Computed properties of Na2TiMoO6 (Pmm2)

This crystal was derived from Li2TiWO6 (Pmm2; itself made from KNbO3 by substitution) by replacing W by Mo, then replacing Li by Na.

Method
We optimised the atoms and lattice with plane-wave PBE in VASP, keeping the symmetry. For comparison we relaxed it with the machine-learned potential PET-OMat-S.

Computing times, on virtual CPUs of a shared server
Method | k-points | One run
PBE (VASP) | 8×4×7 | 1.7 min on 4 CPUs
PET-OMat-S | n/a | under 1 s on 1 CPU
One run is the wall time to compute the 10-atom cell from scratch, at fixed geometry with those k-points, plus any analysis of its bands, orbitals and charges, which differs between methods.

A machine-learned potential finds that this structure, once disturbed, distorts and gains at least 17 meV per atom.

Structure
The crystal is orthorhombic (Pmm2). Its primitive cell in JSON:
{"lattice_angstrom": [[3.831, 0.0, 0.0], [0.0, 7.7197, 0.0], [0.0, 0.0, 4.1406]], "species": ["Na", "Na", "O", "O", "O", "O", "O", "O", "Ti", "Mo"], "fractional": [[0.5, 0.2904, 0.4624], [0.5, 0.7096, 0.4624], [0.0, 0.238, 0.0453], [0.5, 0.0, 0.0386], [0.0, 0.0, 0.5462], [0.0, 0.762, 0.0453], [0.5, 0.5, 0.0359], [0.0, 0.5, 0.5483], [0.0, 0.5, 0.9754], [0.0, 0.0, 0.9705]]}

Na has 5 O at 2.40 to 2.61 Å; Ti has 6 O at 1.77 to 2.37 Å; Mo has 5 O at 1.76 to 1.94 Å.

Stability
At 0 K, PET-OMat-S finds it unstable, with imaginary vibration at the zone centre (down to 155i cm⁻¹).

Properties
Property | Method and value
Band gap (eV) | PBE gives 0.78
Formation energy (eV/atom) | PBE gives −2.290
Volume per atom (Å³) | PBE gives 12.25, PET-OMat-S gives 12.20

In PBE the gap is indirect; the valence edge is mainly O p; the conduction edge is mainly Mo d and O p.